Tetragonal V5Mn4Cu from first principles

This crystal was modelled from Ti5Mn4Cu (P4/mmm) by replacing Ti by V.

We optimised the atoms and lattice with plane-wave r2SCAN in VASP, keeping the symmetry. For comparison we relaxed it with PBEsol (VASP) and the machine-learned potential MACE-MPA-0.

Computing times, on virtual CPUs of a shared Intel Xeon server
Method | k-points | One run
r2SCAN (VASP) | 10×10×2 | not given
r2SCAN (GPAW) | 10×10×2 | 2.2 min on 8 CPUs
PBEsol (VASP) | 10×10×2 | not given
MACE-MPA-0 | n/a | under 1 s on 1 CPU
One run is the wall time to compute the 10-atom cell from scratch, at fixed geometry with those k-points, plus any analysis of its bands, orbitals and charges, which differs between methods.

The properties listed below are for a state with no moment on Mn. The formation energy's elemental references include antiferromagnetic fcc Mn. The density of states is a broadened average over interpolated bands, and can be 20% or more from the value at the Fermi level itself.

The crystal is tetragonal (P4/mmm). Its primitive cell in JSON:
{"lattice_angstrom": [[2.8674, 0.0, 0.0], [0.0, 2.8674, 0.0], [0.0, 0.0, 14.4085]], "species": ["V", "V", "V", "V", "V", "Mn", "Mn", "Mn", "Mn", "Cu"], "fractional": [[0.0, 0.0, 0.0], [0.0, 0.0, 0.1975], [0.0, 0.0, 0.8025], [0.0, 0.0, 0.3925], [0.0, 0.0, 0.6075], [0.5, 0.5, 0.0988], [0.5, 0.5, 0.9012], [0.5, 0.5, 0.298], [0.5, 0.5, 0.702], [0.5, 0.5, 0.5]]}

Formation energy (eV/atom): r2SCAN gives −0.055, PBEsol gives −0.201, MACE-MPA-0 gives −0.198
Volume per atom (Å³): r2SCAN gives 11.85, PBEsol gives 11.63, MACE-MPA-0 gives 12.09
Bulk modulus (GPa): MACE-MPA-0 gives 191
Density of states at E_F (states/eV per atom): r2SCAN gives 0.51, PBEsol gives 0.57

It has no band gap in r2SCAN, and the states at the Fermi level are mainly V d and Mn d.

At 0 K, MACE-MPA-0 finds no imaginary vibration in a supercell of 40 atoms.